Relaxed structures: CdZnSSe

In CdZnSSe, one Zn atom in 6 (site 2 of 3) was replaced by Li, B or Ga. All runs used one cell of 24 atoms, in which the atoms and the lattice relaxed.

CdZnSSe (Pmm2), relaxed in r2SCAN:
{"group": "Pmm2", "cell": {"a": 4.049, "b": 4.05, "c": 17.492}, "sites": [["Cd", "1a", 0, 0, 0.3157], ["Cd", "1d", 0.5, 0.5, 0.5063], ["Cd", "1d", 0.5, 0.5, 0.8402], ["S", "1b", 0, 0.5, 0.0865], ["S", "1c", 0.5, 0, 0.2281], ["S", "1c", 0.5, 0, 0.5941], ["Se", "1b", 0, 0.5, 0.411], ["Se", "1b", 0, 0.5, 0.7444], ["Se", "1c", 0.5, 0, 0.9359], ["Zn", "1a", 0, 0, 0.0152], ["Zn", "1a", 0, 0, 0.6651], ["Zn", "1d", 0.5, 0.5, 0.1575]]}

CdZnSSe (Pmm2), relaxed in PBEsol:
{"group": "Pmm2", "cell": {"a": 4.021, "b": 4.021, "c": 17.349}, "sites": [["Cd", "1b", 0, 0.5, 0.5063], ["Cd", "1b", 0, 0.5, 0.84], ["Cd", "1c", 0.5, 0, 0.3159], ["S", "1a", 0, 0, 0.2286], ["S", "1a", 0, 0, 0.5937], ["S", "1d", 0.5, 0.5, 0.0866], ["Se", "1a", 0, 0, 0.9356], ["Se", "1d", 0.5, 0.5, 0.4111], ["Se", "1d", 0.5, 0.5, 0.7444], ["Zn", "1b", 0, 0.5, 0.1579], ["Zn", "1c", 0.5, 0, 0.0152], ["Zn", "1c", 0.5, 0, 0.6648]]}

CdZnSSe (Pmm2), relaxed in r2SCAN+D4:
{"group": "Pmm2", "cell": {"a": 4.033, "b": 4.033, "c": 17.434}, "sites": [["Cd", "1a", 0, 0, 0.3156], ["Cd", "1d", 0.5, 0.5, 0.5064], ["Cd", "1d", 0.5, 0.5, 0.8402], ["S", "1b", 0, 0.5, 0.0865], ["S", "1c", 0.5, 0, 0.228], ["S", "1c", 0.5, 0, 0.5941], ["Se", "1b", 0, 0.5, 0.4109], ["Se", "1b", 0, 0.5, 0.7444], ["Se", "1c", 0.5, 0, 0.936], ["Zn", "1a", 0, 0, 0.0153], ["Zn", "1a", 0, 0, 0.6651], ["Zn", "1d", 0.5, 0.5, 0.1575]]}

CdZnSSe (Pmm2), relaxed in HSE06:
{"group": "Pmm2", "cell": {"a": 4.071, "b": 4.072, "c": 17.514}, "sites": [["Cd", "1a", 0, 0, 0.3165], ["Cd", "1d", 0.5, 0.5, 0.506], ["Cd", "1d", 0.5, 0.5, 0.8398], ["S", "1b", 0, 0.5, 0.0866], ["S", "1c", 0.5, 0, 0.2296], ["S", "1c", 0.5, 0, 0.5931], ["Se", "1b", 0, 0.5, 0.4112], ["Se", "1b", 0, 0.5, 0.7446], ["Se", "1c", 0.5, 0, 0.9348], ["Zn", "1a", 0, 0, 0.0147], ["Zn", "1a", 0, 0, 0.6649], ["Zn", "1d", 0.5, 0.5, 0.1582]]}

Li substituting for Zn (site 2 of 3) in CdZnSSe (Pmm2), 1 in 6, relaxed in r2SCAN:
24
Lattice="-4.0635 4.051 0 -4.0635 -4.051 0 4.0635 0 17.4403" pbc="T T T"
Zn -4.064 0 0.323
Zn 0 0 0.323
S -4.123 -2.025 1.479
S -4.004 2.025 1.479
Li -2.032 -2.025 2.743
Zn -2.032 2.025 2.746
S -6.095 -0.053 3.996
S -2.032 0.053 3.996
Cd -4.064 0 5.448
Cd 0 0 5.448
Se -4.048 -2.025 7.168
Se -4.079 2.025 7.168
Cd -2.032 -2.025 8.839
Cd -2.032 2.025 8.802
S -2.032 0.01 10.365
S 2.032 -0.01 10.365
Zn -4.064 0 11.596
Zn 0 0 11.596
Se -0.015 -2.025 12.989
Se 0.015 2.025 12.989
Cd -2.032 2.025 14.639
Cd -2.032 -2.025 14.695
Se -2.032 0.023 16.324
Se 2.032 -0.023 16.324

Li substituting for Zn (site 2 of 3) in CdZnSSe (Pmm2), 1 in 6, relaxed in PBEsol:
24
Lattice="-4.0352 4.0194 0 -4.0352 -4.0194 0 4.0352 0 17.2988" pbc="T T T"
Zn -4.035 0 0.321
Zn 0 0 0.321
S -4.091 -2.01 1.476
S -3.979 2.01 1.476
Li -2.018 -2.01 2.724
Zn -2.018 2.01 2.731
S -6.053 -0.048 3.968
S -2.018 0.048 3.968
Cd -4.035 0 5.405
Cd 0 0 5.405
Se -4.02 -2.01 7.107
Se -4.05 2.01 7.107
Cd -2.018 2.01 8.727
Cd -2.018 -2.01 8.764
S -2.018 0.01 10.274
S 2.018 -0.01 10.274
Zn -4.035 0 11.496
Zn 0 0 11.496
Se -0.016 -2.01 12.885
Se 0.016 2.01 12.885
Cd -2.018 2.01 14.519
Cd -2.018 -2.01 14.575
Se -2.018 0.023 16.192
Se 2.018 -0.023 16.192

Li substituting for Zn (site 2 of 3) in CdZnSSe (Pmm2), 1 in 6, relaxed in r2SCAN+D4:
24
Lattice="-4.0451 4.0349 0 -4.0451 -4.0349 0 4.0451 0 17.3797" pbc="T T T"
Zn -4.045 0 0.327
Zn 0 0 0.327
S -4.099 -2.017 1.479
S -3.991 2.017 1.479
Li -2.023 -2.017 2.729
Zn -2.023 2.017 2.739
S -6.068 -0.046 3.974
S -2.023 0.046 3.974
Cd -4.045 0 5.425
Cd 0 0 5.425
Se -4.03 -2.017 7.139
Se -4.06 2.017 7.139
Cd -2.023 -2.017 8.807
Cd -2.023 2.017 8.771
S -2.023 0.01 10.33
S 2.023 -0.01 10.33
Zn -4.045 0 11.556
Zn 0 0 11.556
Se -0.016 -2.017 12.945
Se 0.016 2.017 12.945
Cd -2.023 -2.017 14.647
Cd -2.023 2.017 14.59
Se -2.023 0.023 16.272
Se 2.023 -0.023 16.272

Li substituting for Zn (site 2 of 3) in CdZnSSe (Pmm2), 1 in 6, relaxed in HSE06:
24
Lattice="-4.084 4.0614 0 -4.084 -4.0614 0 4.084 0 17.4975" pbc="T T T"
Zn -4.084 0 0.325
Zn 0 0 0.325
S -4.136 -2.031 1.494
S -4.032 2.031 1.494
Li -2.042 -2.031 2.762
Zn -2.042 2.031 2.766
S -6.126 -0.046 4.03
S -2.042 0.046 4.03
Cd -4.084 0 5.472
Cd 0 0 5.472
Se -4.07 -2.031 7.192
Se -4.098 2.031 7.192
Cd -2.042 2.031 8.822
Cd -2.042 -2.031 8.854
S -2.042 0.008 10.383
S 2.042 -0.008 10.383
Zn -4.084 0 11.625
Zn 0 0 11.625
Se -0.013 -2.031 13.039
Se 0.013 2.031 13.039
Cd -2.042 -2.031 14.73
Cd -2.042 2.031 14.681
Se -2.042 0.021 16.368
Se 2.042 -0.021 16.368

B substituting for Zn (site 2 of 3) in CdZnSSe (Pmm2), 1 in 6, spin-polarized, relaxed in r2SCAN:
24
Lattice="-3.9996 4.0891 0 -3.9996 -4.0891 0 3.9996 0 17.0562" pbc="T T T"
Zn -4 0 0.424
Zn 0 0 0.424
S -3.713 -2.045 1.624
S -4.286 2.045 1.624
B -2 -2.045 2.619
Zn -2 2.045 3.042
S -2 -0.376 3.649
S -5.999 0.376 3.649
Cd -4 0 5.21
Cd 0 0 5.21
Se -4.045 -2.045 6.866
Se -3.954 2.045 6.866
Cd -2 -2.045 8.514
Cd -2 2.045 8.62
S -2 -0.029 10.083
S 2 0.029 10.083
Zn -4 0 11.346
Zn 0 0 11.346
Se 0.056 -2.045 12.72
Se -0.056 2.045 12.72
Cd -2 -2.045 14.315
Cd -2 2.045 14.517
Se -2 -0.086 16.074
Se 2 0.086 16.074

B substituting for Zn (site 2 of 3) in CdZnSSe (Pmm2), 1 in 6, spin-polarized, relaxed in PBEsol:
24
Lattice="-3.9755 4.0587 0 -3.9755 -4.0587 0 3.9755 0 16.8833" pbc="T T T"
Zn -3.976 0 0.433
Zn 0 0 0.433
S -3.69 -2.029 1.629
S -4.261 2.029 1.629
B -1.988 -2.029 2.601
Zn -1.988 2.029 2.972
S -1.988 -0.356 3.614
S -5.963 0.356 3.614
Cd -3.976 0 5.153
Cd 0 0 5.153
Se -4.029 -2.029 6.785
Se -3.922 2.029 6.785
Cd -1.988 -2.029 8.412
Cd -1.988 2.029 8.536
S -1.988 -0.034 9.97
S 1.988 0.034 9.97
Zn -3.976 0 11.225
Zn 0 0 11.225
Se 0.062 -2.029 12.594
Se -0.062 2.029 12.594
Cd -1.988 -2.029 14.166
Cd -1.988 2.029 14.38
Se -1.988 -0.088 15.921
Se 1.988 0.088 15.921

B substituting for Zn (site 2 of 3) in CdZnSSe (Pmm2), 1 in 6, spin-polarized, relaxed in r2SCAN+D4:
24
Lattice="-3.9792 4.0736 0 -3.9792 -4.0736 0 3.9792 0 16.9965" pbc="T T T"
Zn -3.979 0 0.426
Zn 0 0 0.426
S -3.702 -2.037 1.618
S -4.257 2.037 1.618
B -1.99 -2.037 2.607
Zn -1.99 2.037 3.039
S -1.99 -0.372 3.632
S -5.969 0.372 3.632
Cd -3.979 0 5.189
Cd 0 0 5.189
Se -4.027 -2.037 6.839
Se -3.931 2.037 6.839
Cd -1.99 -2.037 8.481
Cd -1.99 2.037 8.594
S -1.99 -0.031 10.047
S 1.99 0.031 10.047
Zn -3.979 0 11.307
Zn 0 0 11.307
Se 0.059 -2.037 12.675
Se -0.059 2.037 12.675
Cd -1.99 -2.037 14.265
Cd -1.99 2.037 14.472
Se -1.99 -0.086 16.019
Se 1.99 0.086 16.019

Ga substituting for Zn (site 2 of 3) in CdZnSSe (Pmm2), 1 in 6, relaxed in r2SCAN:
24
Lattice="-4.0548 4.1148 0 -4.0548 -4.1148 0 4.0548 0 17.485" pbc="T T T"
Zn -4.055 0 0.216
Zn 0 0 0.216
S -4.058 -2.057 1.46
S -4.052 2.057 1.46
Ga -2.027 -2.057 2.835
Zn -2.027 2.057 2.756
S -6.082 -0.068 3.999
S -2.027 0.068 3.999
Cd -4.055 0 5.579
Cd 0 0 5.579
Se -4.044 -2.057 7.207
Se -4.066 2.057 7.207
Cd -2.027 -2.057 8.904
Cd -2.027 2.057 8.878
S -2.027 0.006 10.393
S 2.027 -0.006 10.393
Zn -4.055 0 11.633
Zn 0 0 11.633
Se -0.002 -2.057 12.998
Se 0.002 2.057 12.998
Cd -2.027 -2.057 14.669
Cd -2.027 2.057 14.667
Se -2.027 -0.001 16.328
Se 2.027 0.001 16.328

Ga substituting for Zn (site 2 of 3) in CdZnSSe (Pmm2), 1 in 6, relaxed in PBEsol:
24
Lattice="-4.0285 4.0831 0 -4.0285 -4.0831 0 4.0285 0 17.3536" pbc="T T T"
Zn -4.028 0 0.213
Zn 0 0 0.213
S -4.036 -2.042 1.45
S -4.02 2.042 1.45
Zn -2.014 2.042 2.74
Ga -2.014 -2.042 2.814
S -6.043 -0.063 3.981
S -2.014 0.063 3.981
Cd -4.028 0 5.543
Cd 0 0 5.543
Se -4.018 -2.042 7.156
Se -4.039 2.042 7.156
Cd -2.014 -2.042 8.836
Cd -2.014 2.042 8.811
S -2.014 0.006 10.309
S 2.014 -0.006 10.309
Zn -4.028 0 11.539
Zn 0 0 11.539
Se -0.002 -2.042 12.9
Se 0.002 2.042 12.9
Cd -2.014 -2.042 14.556
Cd -2.014 2.042 14.552
Se -2.014 0 16.2
Se 2.014 0 16.2

Ga substituting for Zn (site 2 of 3) in CdZnSSe (Pmm2), 1 in 6, relaxed in r2SCAN+D4:
24
Lattice="-4.0364 4.1022 0 -4.0364 -4.1022 0 4.0364 0 17.4097" pbc="T T T"
Zn -4.036 0 0.221
Zn 0 0 0.221
S -4.036 -2.051 1.455
S -4.037 2.051 1.455
Zn -2.018 2.051 2.74
Ga -2.018 -2.051 2.828
S -6.055 -0.068 3.976
S -2.018 0.068 3.976
Cd -4.036 0 5.551
Cd 0 0 5.551
Se -4.025 -2.051 7.172
Se -4.048 2.051 7.172
Cd -2.018 2.051 8.839
Cd -2.018 -2.051 8.866
S -2.018 0.007 10.347
S 2.018 -0.007 10.347
Zn -4.036 0 11.583
Zn 0 0 11.583
Se -0.001 -2.051 12.942
Se 0.001 2.051 12.942
Cd -2.018 -2.051 14.608
Cd -2.018 2.051 14.61
Se -2.018 -0.002 16.261
Se 2.018 0.002 16.261

Ga substituting for Zn (site 2 of 3) in CdZnSSe (Pmm2), 1 in 6, relaxed in HSE06:
24
Lattice="-4.0785 4.1288 0 -4.0785 -4.1288 0 4.0785 0 17.5294" pbc="T T T"
Zn -4.079 0 0.206
Zn 0 0 0.206
S -4.081 -2.064 1.471
S -4.076 2.064 1.471
Ga -2.039 -2.064 2.84
Zn -2.039 2.064 2.781
S -6.118 -0.053 4.034
S -2.039 0.053 4.034
Cd -4.079 0 5.606
Cd 0 0 5.606
Se -4.069 -2.064 7.233
Se -4.088 2.064 7.233
Cd -2.039 -2.064 8.917
Cd -2.039 2.064 8.893
S -2.039 0.006 10.405
S 2.039 -0.006 10.405
Zn -4.079 0 11.657
Zn 0 0 11.657
Se -0.003 -2.064 13.036
Se 0.003 2.064 13.036
Cd -2.039 -2.064 14.699
Cd -2.039 2.064 14.694
Se -2.039 0 16.351
Se 2.039 0 16.351
